Relaxed structures: Ti4AuAsN2

In Ti4AuAsN2, one As atom in 4 was replaced by P, Ge or Sn. All runs used one cell of 32 atoms, in which the atoms and the lattice relaxed.

Ti4AuAsN2 (P-6m2), relaxed in r2SCAN+SOC:
{"group": "P-6m2", "cell": {"a": 3.103, "c": 12.535}, "sites": [["As", "1d", "1/3", "2/3", 0.5], ["Au", "1a", 0, 0, 0], ["N", "2i", "2/3", "1/3", 0.2611], ["Ti", "2g", 0, 0, 0.3522], ["Ti", "2h", "1/3", "2/3", 0.1751]]}

Ti4AuAsN2 (P-6m2), relaxed in HSE06:
{"group": "P-6m2", "cell": {"a": 3.078, "c": 12.577}, "sites": [["As", "1d", "1/3", "2/3", 0.5], ["Au", "1a", 0, 0, 0], ["N", "2i", "2/3", "1/3", 0.2624], ["Ti", "2g", 0, 0, 0.353], ["Ti", "2h", "1/3", "2/3", 0.1778]]}

P substituting for As in Ti4AuAsN2 (P-6m2), 1 in 4, relaxed in r2SCAN:
{"group": "P-6m2", "cell": {"a": 6.196, "c": 12.513}, "sites": [["As", "3k", 0.0013, 0.5007, 0.5], ["Au", "1c", "1/3", "2/3", 0], ["Au", "3j", 0.3337, 0.1668, 0], ["N", "2i", "2/3", "1/3", 0.2636], ["N", "6n", 0.1666, 0.3331, 0.2625], ["P", "1b", 0, 0, 0.5], ["Ti", "2g", 0, 0, 0.1763], ["Ti", "2h", "1/3", "2/3", 0.3527], ["Ti", "6n", 0.329, 0.1645, 0.3554], ["Ti", "6n", 0.5005, 0.001, 0.1768]]}

P substituting for As in Ti4AuAsN2 (P-6m2), 1 in 4, relaxed in PBEsol:
{"group": "P-6m2", "cell": {"a": 6.123, "c": 12.509}, "sites": [["As", "3k", 0.0015, 0.5007, 0.5], ["Au", "1c", "1/3", "2/3", 0], ["Au", "3j", 0.3337, 0.1668, 0], ["N", "2i", "2/3", "1/3", 0.2634], ["N", "6n", 0.1665, 0.333, 0.2621], ["P", "1b", 0, 0, 0.5], ["Ti", "2g", 0, 0, 0.1764], ["Ti", "2h", "1/3", "2/3", 0.3518], ["Ti", "6n", 0.3292, 0.1646, 0.3546], ["Ti", "6n", 0.5005, 0.0011, 0.1769]]}

P substituting for As in Ti4AuAsN2 (P-6m2), 1 in 4, relaxed in r2SCAN+SOC:
{"group": "P-6m2", "cell": {"a": 6.195, "c": 12.489}, "sites": [["As", "3k", 0.0013, 0.5007, 0.5], ["Au", "1c", "1/3", "2/3", 0], ["Au", "3j", 0.3337, 0.1668, 0], ["N", "2i", "2/3", "1/3", 0.2632], ["N", "6n", 0.1666, 0.3331, 0.262], ["P", "1b", 0, 0, 0.5], ["Ti", "2g", 0, 0, 0.1756], ["Ti", "2h", "1/3", "2/3", 0.3524], ["Ti", "6n", 0.329, 0.1645, 0.3551], ["Ti", "6n", 0.5005, 0.001, 0.176]]}

P substituting for As in Ti4AuAsN2 (P-6m2), 1 in 4, relaxed in HSE06:
{"group": "P-6m2", "cell": {"a": 6.146, "c": 12.529}, "sites": [["As", "3k", 0.0013, 0.5007, 0.5], ["Au", "1c", "1/3", "2/3", 0], ["Au", "3j", 0.3336, 0.1668, 0], ["N", "2i", "2/3", "1/3", 0.2645], ["N", "6n", 0.1666, 0.3331, 0.2634], ["P", "1b", 0, 0, 0.5], ["Ti", "2g", 0, 0, 0.1782], ["Ti", "2h", "1/3", "2/3", 0.3532], ["Ti", "6n", 0.3291, 0.1646, 0.3559], ["Ti", "6n", 0.5005, 0.0009, 0.1787]]}

Ge substituting for As in Ti4AuAsN2 (P-6m2), 1 in 4, relaxed in r2SCAN:
{"group": "P-6m2", "cell": {"a": 6.169, "c": 12.693}, "sites": [["As", "3k", 0.5002, 0.0004, 0.5], ["Au", "1c", "1/3", "2/3", 0], ["Au", "3j", 0.3336, 0.1668, 0], ["Ge", "1b", 0, 0, 0.5], ["N", "2i", "2/3", "1/3", 0.2595], ["N", "6n", 0.1662, 0.3324, 0.2602], ["Ti", "2g", 0, 0, 0.1748], ["Ti", "2h", "1/3", "2/3", 0.3523], ["Ti", "6n", 0.0008, 0.5004, 0.1746], ["Ti", "6n", 0.3363, 0.1682, 0.3502]]}

Ge substituting for As in Ti4AuAsN2 (P-6m2), 1 in 4, relaxed in PBEsol:
{"group": "P-6m2", "cell": {"a": 6.098, "c": 12.692}, "sites": [["As", "3k", 0.5007, 0.0013, 0.5], ["Au", "1c", "1/3", "2/3", 0], ["Au", "3j", 0.3334, 0.1667, 0], ["Ge", "1b", 0, 0, 0.5], ["N", "2i", "2/3", "1/3", 0.2589], ["N", "6n", 0.1664, 0.3328, 0.2596], ["Ti", "2g", 0, 0, 0.1749], ["Ti", "2h", "1/3", "2/3", 0.3511], ["Ti", "6n", 0.0008, 0.5004, 0.1744], ["Ti", "6n", 0.3363, 0.1682, 0.3492]]}

Ge substituting for As in Ti4AuAsN2 (P-6m2), 1 in 4, relaxed in r2SCAN+SOC:
{"group": "P-6m2", "cell": {"a": 6.169, "c": 12.668}, "sites": [["As", "3k", 0.5002, 0.0004, 0.5], ["Au", "1c", "1/3", "2/3", 0], ["Au", "3j", 0.3337, 0.1668, 0], ["Ge", "1b", 0, 0, 0.5], ["N", "2i", "2/3", "1/3", 0.259], ["N", "6n", 0.1662, 0.3324, 0.2597], ["Ti", "2g", 0, 0, 0.174], ["Ti", "2h", "1/3", "2/3", 0.352], ["Ti", "6n", 0.0008, 0.5004, 0.1738], ["Ti", "6n", 0.3363, 0.1682, 0.3499]]}

Ge substituting for As in Ti4AuAsN2 (P-6m2), 1 in 4, relaxed in HSE06:
{"group": "P-6m2", "cell": {"a": 6.123, "c": 12.701}, "sites": [["As", "3k", 0.5001, 0.0002, 0.5], ["Au", "1c", "1/3", "2/3", 0], ["Au", "3j", 0.3336, 0.1668, 0], ["Ge", "1b", 0, 0, 0.5], ["N", "2i", "2/3", "1/3", 0.2599], ["N", "6n", 0.1661, 0.3322, 0.2609], ["Ti", "2g", 0, 0, 0.1764], ["Ti", "2h", "1/3", "2/3", 0.3528], ["Ti", "6n", 0.0008, 0.5004, 0.1762], ["Ti", "6n", 0.3369, 0.1684, 0.3507]]}

Sn substituting for As in Ti4AuAsN2 (P-6m2), 1 in 4, relaxed in r2SCAN:
{"group": "P-6m2", "cell": {"a": 6.187, "c": 12.808}, "sites": [["As", "3k", 0.5014, 0.0028, 0.5], ["Au", "1c", "1/3", "2/3", 0], ["Au", "3j", 0.3328, 0.1664, 0], ["N", "2i", "2/3", "1/3", 0.2539], ["N", "6n", 0.1664, 0.3327, 0.2575], ["Sn", "1b", 0, 0, 0.5], ["Ti", "2g", 0, 0, 0.1732], ["Ti", "2h", "1/3", "2/3", 0.3512], ["Ti", "6n", 0.0025, 0.5013, 0.1721], ["Ti", "6n", 0.3433, 0.1717, 0.3441]]}

Sn substituting for As in Ti4AuAsN2 (P-6m2), 1 in 4, relaxed in PBEsol:
{"group": "P-6m2", "cell": {"a": 6.112, "c": 12.821}, "sites": [["As", "3k", 0.5019, 0.0039, 0.5], ["Au", "1c", "1/3", "2/3", 0], ["Au", "3j", 0.3325, 0.1662, 0], ["N", "2i", "2/3", "1/3", 0.2534], ["N", "6n", 0.1666, 0.3332, 0.257], ["Sn", "1b", 0, 0, 0.5], ["Ti", "2g", 0, 0, 0.1732], ["Ti", "2h", "1/3", "2/3", 0.349], ["Ti", "6n", 0.0023, 0.5012, 0.1719], ["Ti", "6n", 0.3424, 0.1712, 0.3431]]}

Sn substituting for As in Ti4AuAsN2 (P-6m2), 1 in 4, relaxed in r2SCAN+SOC:
{"group": "P-6m2", "cell": {"a": 6.185, "c": 12.787}, "sites": [["As", "3k", 0.5014, 0.0029, 0.5], ["Au", "1c", "1/3", "2/3", 0], ["Au", "3j", 0.3327, 0.1664, 0], ["N", "2i", "2/3", "1/3", 0.2535], ["N", "6n", 0.1663, 0.3327, 0.2571], ["Sn", "1b", 0, 0, 0.5], ["Ti", "2g", 0, 0, 0.1724], ["Ti", "2h", "1/3", "2/3", 0.3509], ["Ti", "6n", 0.0025, 0.5012, 0.1714], ["Ti", "6n", 0.3433, 0.1716, 0.3439]]}

Sn substituting for As in Ti4AuAsN2 (P-6m2), 1 in 4, relaxed in HSE06:
{"group": "P-6m2", "cell": {"a": 6.144, "c": 12.804}, "sites": [["As", "3k", 0.5011, 0.0022, 0.5], ["Au", "1c", "1/3", "2/3", 0], ["Au", "3j", 0.333, 0.1665, 0], ["N", "2i", "2/3", "1/3", 0.2546], ["N", "6n", 0.1662, 0.3323, 0.2584], ["Sn", "1b", 0, 0, 0.5], ["Ti", "2g", 0, 0, 0.1749], ["Ti", "2h", "1/3", "2/3", 0.3519], ["Ti", "6n", 0.0023, 0.5011, 0.174], ["Ti", "6n", 0.3439, 0.1719, 0.3448]]}
